Relaxed structures: Mg3BN3

In Mg3BN3, one Mg atom in 24 (3-fold site) was replaced by Ti, Mn or Pt. All runs used one cell of 56 atoms, in which the atoms and the lattice relaxed.

Ti substituting for Mg (3-fold site) in Mg3BN3 (P63/mmc), 1 in 24, spin-polarized, relaxed in r2SCAN:
{"group": "P3m1", "cell": {"a": 7.104, "c": 15.84}, "sites": [["B", "1b", "1/3", "2/3", 0.01], ["B", "1b", "1/3", "2/3", 0.4996], ["B", "3d", 0.332, 0.166, 0.9984], ["B", "3d", 0.3338, 0.1669, 0.4966], ["Mg", "1a", 0, 0, 0.1206], ["Mg", "1a", 0, 0, 0.3781], ["Mg", "1b", "1/3", "2/3", 0.7429], ["Mg", "1c", "2/3", "1/3", 0.6215], ["Mg", "1c", "2/3", "1/3", 0.8777], ["Mg", "3d", 0.0031, 0.5016, 0.3788], ["Mg", "3d", 0.1646, 0.3293, 0.621], ["Mg", "3d", 0.1699, 0.3399, 0.8783], ["Mg", "3d", 0.3305, 0.1653, 0.2516], ["Mg", "3d", 0.3331, 0.1666, 0.7523], ["Mg", "3d", 0.5045, 0.009, 0.1192], ["N", "1a", 0, 0, 0.2493], ["N", "1b", "1/3", "2/3", 0.0954], ["N", "1b", "1/3", "2/3", 0.4145], ["N", "1b", "1/3", "2/3", 0.584], ["N", "1b", "1/3", "2/3", 0.9252], ["N", "1c", "2/3", "1/3", 0.7495], ["N", "3d", 0.0042, 0.5021, 0.2491], ["N", "3d", 0.1672, 0.3344, 0.7496], ["N", "3d", 0.3329, 0.1665, 0.0833], ["N", "3d", 0.3332, 0.1666, 0.914], ["N", "3d", 0.3333, 0.1666, 0.5809], ["N", "3d", 0.3342, 0.1671, 0.4117], ["Ti", "1b", "1/3", "2/3", 0.2395]]}

Ti substituting for Mg (3-fold site) in Mg3BN3 (P63/mmc), 1 in 24, spin-polarized, relaxed in PBEsol:
{"group": "P3m1", "cell": {"a": 7.123, "c": 15.77}, "sites": [["B", "1b", "1/3", "2/3", 0.013], ["B", "1b", "1/3", "2/3", 0.5034], ["B", "3d", 0.3298, 0.1649, 0.9985], ["B", "3d", 0.3349, 0.1674, 0.4941], ["Mg", "1a", 0, 0, 0.1202], ["Mg", "1a", 0, 0, 0.3793], ["Mg", "1b", "1/3", "2/3", 0.7399], ["Mg", "1c", "2/3", "1/3", 0.6203], ["Mg", "1c", "2/3", "1/3", 0.8784], ["Mg", "3d", 0.0083, 0.5041, 0.3808], ["Mg", "3d", 0.1631, 0.3262, 0.6202], ["Mg", "3d", 0.1707, 0.3414, 0.879], ["Mg", "3d", 0.3287, 0.1643, 0.2535], ["Mg", "3d", 0.3332, 0.1666, 0.7533], ["Mg", "3d", 0.5068, 0.0137, 0.1171], ["N", "1a", 0, 0, 0.2496], ["N", "1b", "1/3", "2/3", 0.0998], ["N", "1b", "1/3", "2/3", 0.4174], ["N", "1b", "1/3", "2/3", 0.5884], ["N", "1b", "1/3", "2/3", 0.9278], ["N", "1c", "2/3", "1/3", 0.7493], ["N", "3d", 0.0163, 0.5082, 0.2491], ["N", "3d", 0.167, 0.334, 0.7496], ["N", "3d", 0.3322, 0.1661, 0.0844], ["N", "3d", 0.3331, 0.1666, 0.9135], ["N", "3d", 0.3334, 0.1667, 0.5791], ["N", "3d", 0.3363, 0.1681, 0.4081], ["Ti", "1b", "1/3", "2/3", 0.2343]]}

Ti substituting for Mg (3-fold site) in Mg3BN3 (P63/mmc), 1 in 24, spin-polarized, relaxed in r2SCAN+rVV10:
{"group": "P3m1", "cell": {"a": 7.09, "c": 15.805}, "sites": [["B", "1b", "1/3", "2/3", 0.0101], ["B", "1b", "1/3", "2/3", 0.4989], ["B", "3d", 0.3319, 0.1659, 0.9985], ["B", "3d", 0.3338, 0.1669, 0.4966], ["Mg", "1a", 0, 0, 0.1205], ["Mg", "1a", 0, 0, 0.3781], ["Mg", "1b", "1/3", "2/3", 0.7433], ["Mg", "1c", "2/3", "1/3", 0.6214], ["Mg", "1c", "2/3", "1/3", 0.8778], ["Mg", "3d", 0.0027, 0.5013, 0.3789], ["Mg", "3d", 0.1648, 0.3296, 0.6208], ["Mg", "3d", 0.1699, 0.3397, 0.8784], ["Mg", "3d", 0.3304, 0.1652, 0.2514], ["Mg", "3d", 0.3331, 0.1666, 0.7522], ["Mg", "3d", 0.5044, 0.0089, 0.1191], ["N", "1a", 0, 0, 0.2493], ["N", "1b", "1/3", "2/3", 0.0958], ["N", "1b", "1/3", "2/3", 0.4136], ["N", "1b", "1/3", "2/3", 0.5836], ["N", "1b", "1/3", "2/3", 0.9251], ["N", "1c", "2/3", "1/3", 0.7495], ["N", "3d", 0.0046, 0.5023, 0.2491], ["N", "3d", 0.1672, 0.3345, 0.7496], ["N", "3d", 0.3329, 0.1664, 0.0836], ["N", "3d", 0.3331, 0.1666, 0.914], ["N", "3d", 0.3333, 0.1666, 0.5811], ["N", "3d", 0.3343, 0.1672, 0.4115], ["Ti", "1b", "1/3", "2/3", 0.2401]]}

Mn substituting for Mg (3-fold site) in Mg3BN3 (P63/mmc), 1 in 24, spin-polarized, relaxed in r2SCAN:
{"group": "P-6m2", "cell": {"a": 7.068, "c": 16.037}, "sites": [["B", "2g", 0, 0, 0.2533], ["B", "6n", 0.5001, 0.0001, 0.2495], ["Mg", "1b", 0, 0, 0.5], ["Mg", "2h", "1/3", "2/3", 0.3725], ["Mg", "2i", "2/3", "1/3", 0.1274], ["Mg", "3j", 0.5004, 0.0008, 0], ["Mg", "3k", 0.0001, 0.5001, 0.5], ["Mg", "6n", 0.1654, 0.3307, 0.1278], ["Mg", "6n", 0.3344, 0.1672, 0.373], ["Mn", "1a", 0, 0, 0], ["N", "1d", "1/3", "2/3", 0.5], ["N", "1e", "2/3", "1/3", 0], ["N", "2g", 0, 0, 0.1699], ["N", "2g", 0, 0, 0.3367], ["N", "3j", 0.1677, 0.3354, 0], ["N", "3k", 0.3343, 0.1671, 0.5], ["N", "6n", 0.0001, 0.5, 0.3331], ["N", "6n", 0.5, 0.0001, 0.166]]}

Mn substituting for Mg (3-fold site) in Mg3BN3 (P63/mmc), 1 in 24, spin-polarized, relaxed in PBEsol:
{"group": "P-6m2", "cell": {"a": 7.063, "c": 16.051}, "sites": [["B", "2g", 0, 0, 0.2541], ["B", "6n", 0, 0.5, 0.2488], ["Mg", "1b", 0, 0, 0.5], ["Mg", "2h", "1/3", "2/3", 0.3721], ["Mg", "2i", "2/3", "1/3", 0.1276], ["Mg", "3j", 0.5005, 0.0011, 0], ["Mg", "3k", 0.0002, 0.5001, 0.5], ["Mg", "6n", 0.1644, 0.3289, 0.1284], ["Mg", "6n", 0.335, 0.1675, 0.3729], ["Mn", "1a", 0, 0, 0], ["N", "1d", "1/3", "2/3", 0.5], ["N", "1e", "2/3", "1/3", 0], ["N", "2g", 0, 0, 0.1703], ["N", "2g", 0, 0, 0.3378], ["N", "3j", 0.1644, 0.3288, 0], ["N", "3k", 0.3346, 0.1673, 0.5], ["N", "6n", 0.0001, 0.5001, 0.3327], ["N", "6n", 0.0004, 0.5002, 0.1648]]}

Mn substituting for Mg (3-fold site) in Mg3BN3 (P63/mmc), 1 in 24, spin-polarized, relaxed in r2SCAN+rVV10:
{"group": "P-6m2", "cell": {"a": 7.052, "c": 16.015}, "sites": [["B", "2g", 0, 0, 0.2533], ["B", "6n", 0.5001, 0.0001, 0.2495], ["Mg", "1b", 0, 0, 0.5], ["Mg", "2h", "1/3", "2/3", 0.3725], ["Mg", "2i", "2/3", "1/3", 0.1274], ["Mg", "3j", 0.5004, 0.0008, 0], ["Mg", "3k", 0.0001, 0.5001, 0.5], ["Mg", "6n", 0.1654, 0.3307, 0.1278], ["Mg", "6n", 0.3344, 0.1672, 0.373], ["Mn", "1a", 0, 0, 0], ["N", "1d", "1/3", "2/3", 0.5], ["N", "1e", "2/3", "1/3", 0], ["N", "2g", 0, 0, 0.1698], ["N", "2g", 0, 0, 0.3368], ["N", "3j", 0.1677, 0.3354, 0], ["N", "3k", 0.3343, 0.1671, 0.5], ["N", "6n", 0.0001, 0.5, 0.3332], ["N", "6n", 0.5, 0.0001, 0.1658]]}

Pt substituting for Mg (3-fold site) in Mg3BN3 (P63/mmc), 1 in 24, relaxed in r2SCAN:
{"group": "P-6m2", "cell": {"a": 7.045, "c": 16.172}, "sites": [["B", "2g", 0, 0, 0.2654], ["B", "6n", 0.5003, 0.0005, 0.2477], ["Mg", "1b", 0, 0, 0.5], ["Mg", "2h", "1/3", "2/3", 0.3718], ["Mg", "2i", "2/3", "1/3", 0.1279], ["Mg", "3j", 0.5019, 0.0037, 0], ["Mg", "3k", 0.0006, 0.5003, 0.5], ["Mg", "6n", 0.1591, 0.3182, 0.1295], ["Mg", "6n", 0.3385, 0.1692, 0.3743], ["N", "1d", "1/3", "2/3", 0.5], ["N", "1e", "2/3", "1/3", 0], ["N", "2g", 0, 0, 0.1832], ["N", "2g", 0, 0, 0.3477], ["N", "3j", 0.1704, 0.3409, 0], ["N", "3k", 0.338, 0.169, 0.5], ["N", "6n", 0.0003, 0.5002, 0.3306], ["N", "6n", 0.5002, 0.0005, 0.1646], ["Pt", "1a", 0, 0, 0]]}

Pt substituting for Mg (3-fold site) in Mg3BN3 (P63/mmc), 1 in 24, relaxed in PBEsol:
{"group": "P-6m2", "cell": {"a": 7.043, "c": 16.201}, "sites": [["B", "2g", 0, 0, 0.2657], ["B", "6n", 0.5003, 0.0005, 0.2475], ["Mg", "1b", 0, 0, 0.5], ["Mg", "2h", "1/3", "2/3", 0.3717], ["Mg", "2i", "2/3", "1/3", 0.1278], ["Mg", "3j", 0.5016, 0.0032, 0], ["Mg", "3k", 0.0007, 0.5003, 0.5], ["Mg", "6n", 0.1589, 0.3177, 0.1295], ["Mg", "6n", 0.3389, 0.1695, 0.3742], ["N", "1d", "1/3", "2/3", 0.5], ["N", "1e", "2/3", "1/3", 0], ["N", "2g", 0, 0, 0.1833], ["N", "2g", 0, 0, 0.3483], ["N", "3j", 0.169, 0.3381, 0], ["N", "3k", 0.3379, 0.169, 0.5], ["N", "6n", 0.0004, 0.5002, 0.3307], ["N", "6n", 0.5001, 0.0002, 0.1642], ["Pt", "1a", 0, 0, 0]]}

Pt substituting for Mg (3-fold site) in Mg3BN3 (P63/mmc), 1 in 24, relaxed in r2SCAN+rVV10:
{"group": "P-6m2", "cell": {"a": 7.029, "c": 16.149}, "sites": [["B", "2g", 0, 0, 0.2655], ["B", "6n", 0.5002, 0.0005, 0.2476], ["Mg", "1b", 0, 0, 0.5], ["Mg", "2h", "1/3", "2/3", 0.3718], ["Mg", "2i", "2/3", "1/3", 0.1279], ["Mg", "3j", 0.5018, 0.0037, 0], ["Mg", "3k", 0.0007, 0.5003, 0.5], ["Mg", "6n", 0.1591, 0.3182, 0.1294], ["Mg", "6n", 0.3386, 0.1693, 0.3743], ["N", "1d", "1/3", "2/3", 0.5], ["N", "1e", "2/3", "1/3", 0], ["N", "2g", 0, 0, 0.1832], ["N", "2g", 0, 0, 0.348], ["N", "3j", 0.1705, 0.341, 0], ["N", "3k", 0.338, 0.169, 0.5], ["N", "6n", 0.0003, 0.5002, 0.3307], ["N", "6n", 0.5002, 0.0004, 0.1644], ["Pt", "1a", 0, 0, 0]]}
